Relaxed structures: SnSSe

In SnSSe, every Sn atom was replaced by V, Zr, Hf or W. Each began in the structure of SnSSe, and the atoms and the lattice relaxed within its symmetry.

SnSSe (P63mc), relaxed in r2SCAN+rVV10 (VASP):
{"group": "P6_3mc", "cell": {"a": 3.747, "c": 12.144}, "sites": [["S", "2b", "1/3", "2/3", 0.6193], ["Se", "2a", 0, 0, 0.3688], ["Sn", "2b", "1/3", "2/3", 0.0001]]}

SnSSe (P63mc), relaxed in rev-vdW-DF2 (VASP):
{"group": "P6_3mc", "cell": {"a": 3.776, "c": 11.911}, "sites": [["S", "2b", "1/3", "2/3", 0.6235], ["Se", "2a", 0, 0, 0.3643], ["Sn", "2b", "1/3", "2/3", 0.0002]]}

SnSSe (P63mc), relaxed in LDA (SIESTA) (doubtful: it relaxed to a cell whose proportions differ from the given one's by over 8%):
{"group": "P6_3mc", "cell": {"a": 3.758, "c": 11.177}, "sites": [["S", "2b", "1/3", "2/3", 0.6316], ["Se", "2a", 0, 0, 0.3558], ["Sn", "2b", "1/3", "2/3", 0.0007]]}

VSSe (P63mc), not the ground state, relaxed in r2SCAN+rVV10 (VASP) (doubtful):
{"group": "P6_3mc", "cell": {"a": 3.258, "c": 12.156}, "sites": [["S", "2b", "1/3", "2/3", 0.6163], ["Se", "2a", 0, 0, 0.3695], ["V", "2b", "1/3", "2/3", 0.0023]]}

VSSe (P63mc), not the ground state, relaxed in rev-vdW-DF2 (VASP) (doubtful):
{"group": "P6_3mc", "cell": {"a": 3.241, "c": 12.036}, "sites": [["S", "2b", "1/3", "2/3", 0.619], ["Se", "2a", 0, 0, 0.3665], ["V", "2b", "1/3", "2/3", 0.0026]]}

ZrSSe (P63mc), relaxed in r2SCAN+rVV10 (VASP):
{"group": "P6_3mc", "cell": {"a": 3.733, "c": 12.213}, "sites": [["S", "2b", "1/3", "2/3", 0.616], ["Se", "2a", 0, 0, 0.3696], ["Zr", "2b", "1/3", "2/3", 0.0025]]}

ZrSSe (P63mc), relaxed in rev-vdW-DF2 (VASP):
{"group": "P6_3mc", "cell": {"a": 3.711, "c": 12.143}, "sites": [["S", "2b", "1/3", "2/3", 0.6182], ["Se", "2a", 0, 0, 0.3671], ["Zr", "2b", "1/3", "2/3", 0.0028]]}

HfSSe (P63mc), relaxed in r2SCAN+rVV10 (VASP):
{"group": "P6_3mc", "cell": {"a": 3.686, "c": 12.232}, "sites": [["Hf", "2b", "1/3", "2/3", 0.0022], ["S", "2b", "1/3", "2/3", 0.6151], ["Se", "2a", 0, 0, 0.3709]]}

HfSSe (P63mc), relaxed in rev-vdW-DF2 (VASP):
{"group": "P6_3mc", "cell": {"a": 3.674, "c": 12.168}, "sites": [["Hf", "2b", "1/3", "2/3", 0.0025], ["S", "2b", "1/3", "2/3", 0.6173], ["Se", "2a", 0, 0, 0.3683]]}

WSSe (P63mc), unstable to distortion according to a learned potential, relaxed in r2SCAN+rVV10 (VASP):
{"group": "P6_3mc", "cell": {"a": 3.26, "c": 12.545}, "sites": [["S", "2b", "1/3", "2/3", 0.6224], ["Se", "2a", 0, 0, 0.3641], ["W", "2b", "1/3", "2/3", 0.0017]]}

WSSe (P63mc), unstable to distortion according to a learned potential, relaxed in rev-vdW-DF2 (VASP):
{"group": "P6_3mc", "cell": {"a": 3.23, "c": 12.568}, "sites": [["S", "2b", "1/3", "2/3", 0.6252], ["Se", "2a", 0, 0, 0.361], ["W", "2b", "1/3", "2/3", 0.0019]]}

WSSe (P63mc), unstable to distortion according to a learned potential, relaxed in LDA (SIESTA):
{"group": "P6_3mc", "cell": {"a": 3.184, "c": 12.164}, "sites": [["S", "2b", "1/3", "2/3", 0.6294], ["Se", "2a", 0, 0, 0.3558], ["W", "2b", "1/3", "2/3", 0.0029]]}

ZrSSe (P63mc), held on the lattice of SnSSe, relaxed in r2SCAN+rVV10 (VASP):
{"group": "P6_3mc", "cell": {"a": 3.747, "c": 12.142}, "sites": [["S", "2b", "1/3", "2/3", 0.6161], ["Se", "2a", 0, 0, 0.3695], ["Zr", "2b", "1/3", "2/3", 0.0026]]}

ZrSSe (P63mc), held on the lattice of SnSSe, relaxed in rev-vdW-DF2 (VASP):
{"group": "P6_3mc", "cell": {"a": 3.776, "c": 11.927}, "sites": [["S", "2b", "1/3", "2/3", 0.6176], ["Se", "2a", 0, 0, 0.3674], ["Zr", "2b", "1/3", "2/3", 0.0031]]}
